Relaxed structures: HgZn3S3Te

One point defect at a time was put into HgZn3S3Te: S vacancy (site 3 of 3); Hg vacancy. The perfect cell has 32 atoms. Its lattice was held, and the atoms relaxed.

HgZn3S3Te (Cm), relaxed in r2SCAN:
{"group": "Cm", "cell": {"a": 15.053, "b": 3.991, "c": 6.93, "beta": 117.3}, "sites": [["Hg", "2a", 0.2726, 0.5, 0.4259], ["S", "2a", 0.1852, 0.5, 0.0081], ["S", "2a", 0.4265, 0, 0.0901], ["S", "2a", 0.4579, 0.5, 0.6291], ["Te", "2a", 0.1736, 0, 0.5151], ["Zn", "2a", 0.0065, 0.5, 0.8463], ["Zn", "2a", 0.2476, 0, 0.9314], ["Zn", "2a", 0.4802, 0.5, 0.3039]]}

HgZn3S3Te (Cm), relaxed in r2SCAN+D3(BJ):
{"group": "Cm", "cell": {"a": 14.984, "b": 3.968, "c": 6.875, "beta": 117.24}, "sites": [["Hg", "2a", 0.2742, 0.5, 0.4283], ["S", "2a", 0.1851, 0.5, 0.0086], ["S", "2a", 0.4257, 0, 0.0888], ["S", "2a", 0.4589, 0.5, 0.6305], ["Te", "2a", 0.1728, 0, 0.5127], ["Zn", "2a", 0.0068, 0.5, 0.8484], ["Zn", "2a", 0.2469, 0, 0.9303], ["Zn", "2a", 0.4795, 0.5, 0.3025]]}

A neutral S vacancy (site 3 of 3) in HgZn3S3Te (Cm), 32-atom cell, relaxed in r2SCAN:
31
Lattice="0 7.9829 0 3.2434 3.9915 -6.1242 -11.832 3.9915 -6.2378" pbc="T T T"
Zn -8.997 9.979 -11.336
Zn -9.019 13.988 -11.322
S -6.881 9.955 -10.25
S -6.927 14.055 -10.135
Zn -6.151 11.961 -9.156
Zn -6.663 8.08 -8.832
Zn -3.621 12.783 -8.668
Zn -3.667 10.188 -8.4
S -4.651 8.239 -7.659
Te -8.36 11.957 -7.606
Te -1.555 6.06 -7.302
Te -8.672 7.987 -7.208
Te -1.282 10.113 -7.101
Hg -8.036 5.814 -5.654
Hg -8.195 10.169 -5.594
Hg -0.49 4.289 -5.545
Hg -0.698 8.043 -5.418
Zn -4.659 8.059 -5.307
S -5.839 6.001 -4.458
S 1.615 7.977 -4.456
S -5.934 9.921 -4.463
S 1.649 4.016 -4.343
Zn -4.802 3.947 -4.199
S -2.728 7.973 -3.855
S -2.574 3.983 -3.727
Zn -2.485 1.94 -2.526
Zn -2.427 6.014 -2.535
Zn 0.802 3.98 -2.055
Zn 0.923 7.986 -2.129
S -0.328 1.946 -1.421
S -0.295 6.029 -1.411

A neutral S vacancy (site 3 of 3) in HgZn3S3Te (Cm), 32-atom cell, relaxed in PBEsol:
31
Lattice="0 7.9125 0 3.235 3.9563 -6.0844 -11.7499 3.9563 -6.1699" pbc="T T T"
Zn -8.925 9.901 -11.231
Zn -8.956 13.882 -11.213
S -6.814 9.845 -10.157
S -6.874 13.923 -10.022
Zn -6.035 11.827 -9.093
Zn -6.605 7.998 -8.724
Zn -3.568 12.658 -8.633
Zn -3.655 10.102 -8.326
S -4.584 8.132 -7.591
Te -8.277 11.845 -7.6
Te -1.53 6.057 -7.348
Te -8.599 7.897 -7.105
Te -1.269 10.054 -7.033
Hg -7.986 5.697 -5.584
Hg -0.53 4.308 -5.493
Hg -8.192 10.114 -5.543
Hg -0.699 7.949 -5.385
Zn -4.64 7.971 -5.251
S -5.915 9.827 -4.455
S -5.806 5.936 -4.392
S 1.606 7.917 -4.433
S 1.629 4.007 -4.319
Zn -4.774 3.889 -4.073
S -2.701 7.892 -3.829
S -2.525 3.965 -3.692
Zn -2.42 1.915 -2.517
Zn -2.4 5.97 -2.484
Zn 0.924 7.923 -2.118
Zn 0.817 3.959 -2.043
S -0.306 1.938 -1.406
S -0.281 5.986 -1.385

A neutral S vacancy (site 3 of 3) in HgZn3S3Te (Cm), 32-atom cell, relaxed in r2SCAN+D3(BJ):
31
Lattice="0 7.9358 0 3.2158 3.9679 -6.0763 -11.7835 3.9679 -6.2167" pbc="T T T"
Zn -8.962 9.91 -11.274
Zn -8.986 13.897 -11.259
S -6.856 9.879 -10.201
S -6.911 13.956 -10.068
Zn -6.106 11.867 -9.102
Zn -6.655 8.018 -8.78
Zn -3.609 12.726 -8.6
Zn -3.705 10.15 -8.356
S -4.634 8.168 -7.636
Te -8.332 11.879 -7.594
Te -1.588 6.055 -7.245
Te -8.654 7.946 -7.16
Te -1.319 10.075 -7.056
Hg -7.982 5.767 -5.646
Hg -8.156 10.132 -5.559
Hg -0.484 4.289 -5.516
Hg -0.695 8.036 -5.366
Zn -4.641 7.995 -5.293
S -5.902 9.858 -4.454
S -5.806 5.966 -4.444
S 1.604 7.923 -4.424
S 1.635 3.985 -4.307
Zn -4.774 3.921 -4.181
S -2.728 7.927 -3.828
S -2.554 3.96 -3.706
Zn -2.491 1.929 -2.504
Zn -2.428 5.978 -2.513
Zn 0.907 7.934 -2.109
Zn 0.786 3.949 -2.037
S -0.339 1.928 -1.41
S -0.304 5.989 -1.397

A neutral Hg vacancy in HgZn3S3Te (Cm), 32-atom cell, spin-polarized, relaxed in r2SCAN:
31
Lattice="0 7.9829 0 3.2434 3.9915 -6.1242 -11.832 3.9915 -6.2378" pbc="T T T"
Zn -9.02 9.979 -11.32
Zn -9.034 13.97 -11.23
S -6.967 9.979 -10.14
S -7.034 13.97 -10.04
Zn -6.724 7.979 -8.858
Zn -6.724 11.979 -8.858
Zn -3.554 5.987 -8.606
Zn -3.54 9.979 -8.423
S -4.603 7.968 -7.718
S -4.603 11.99 -7.718
Te -1.159 5.987 -7.282
Te -1.16 9.979 -7.199
Te -8.592 8.413 -7.007
Te -8.592 11.545 -7.007
Hg -8.175 5.987 -5.663
Hg -0.589 4.042 -5.395
Hg -0.589 7.933 -5.395
Zn -4.797 3.925 -5.189
Zn -4.797 8.05 -5.189
S -5.984 9.979 -4.663
S -5.875 5.987 -4.524
S 1.645 4.013 -4.323
S 1.645 7.962 -4.323
S -2.671 3.991 -3.922
S -2.671 7.983 -3.922
Zn -2.279 1.996 -2.684
Zn -2.344 5.987 -2.683
Zn 0.942 4.044 -2.003
Zn 0.942 7.93 -2.003
S -0.219 1.996 -1.418
S -0.346 5.987 -1.391

A neutral Hg vacancy in HgZn3S3Te (Cm), 32-atom cell, spin-polarized, relaxed in PBEsol:
31
Lattice="0 7.9125 0 3.235 3.9563 -6.0844 -11.7499 3.9563 -6.1699" pbc="T T T"
Zn -8.954 9.891 -11.226
Zn -8.961 13.847 -11.14
S -6.91 9.891 -10.048
S -6.948 13.847 -9.986
Zn -6.685 7.9 -8.766
Zn -6.685 11.882 -8.766
Zn -3.516 5.934 -8.538
Zn -3.506 9.891 -8.348
S -4.566 7.894 -7.645
S -4.566 11.887 -7.645
Te -1.134 5.934 -7.251
Te -1.133 9.891 -7.157
Te -8.519 8.357 -6.912
Te -8.519 11.425 -6.912
Hg -8.127 5.934 -5.569
Hg -0.586 4.011 -5.35
Hg -0.586 7.857 -5.35
Zn -4.761 3.888 -5.152
Zn -4.761 7.981 -5.152
S -5.97 9.891 -4.64
S -5.832 5.934 -4.475
S 1.641 3.976 -4.295
S 1.641 7.893 -4.295
S -2.651 3.954 -3.897
S -2.651 7.914 -3.897
Zn -2.24 1.978 -2.662
Zn -2.314 5.934 -2.664
Zn 0.957 4.01 -1.985
Zn 0.957 7.859 -1.985
S -0.204 1.978 -1.406
S -0.335 5.934 -1.379

A neutral Hg vacancy in HgZn3S3Te (Cm), 32-atom cell, spin-polarized, relaxed in r2SCAN+D3(BJ):
31
Lattice="0 7.9358 0 3.2158 3.9679 -6.0763 -11.7835 3.9679 -6.2167" pbc="T T T"
Zn -8.988 9.92 -11.262
Zn -8.998 13.888 -11.181
S -6.949 9.92 -10.081
S -7.001 13.888 -9.997
Zn -6.715 7.929 -8.804
Zn -6.715 11.91 -8.804
Zn -3.566 5.952 -8.563
Zn -3.543 9.92 -8.37
S -4.601 7.919 -7.671
S -4.601 11.92 -7.671
Te -1.183 5.952 -7.24
Te -1.178 9.92 -7.145
Te -8.568 8.367 -6.955
Te -8.568 11.472 -6.955
Hg -8.125 5.952 -5.629
Hg -0.578 4.025 -5.359
Hg -0.578 7.879 -5.359
Zn -4.775 3.898 -5.171
Zn -4.775 8.005 -5.171
S -5.978 9.92 -4.659
S -5.841 5.952 -4.5
S 1.64 3.988 -4.286
S 1.64 7.916 -4.286
S -2.668 3.967 -3.906
S -2.668 7.937 -3.906
Zn -2.275 1.984 -2.673
Zn -2.347 5.952 -2.673
Zn 0.934 4.019 -1.981
Zn 0.934 7.885 -1.981
S -0.225 1.984 -1.409
S -0.355 5.952 -1.384
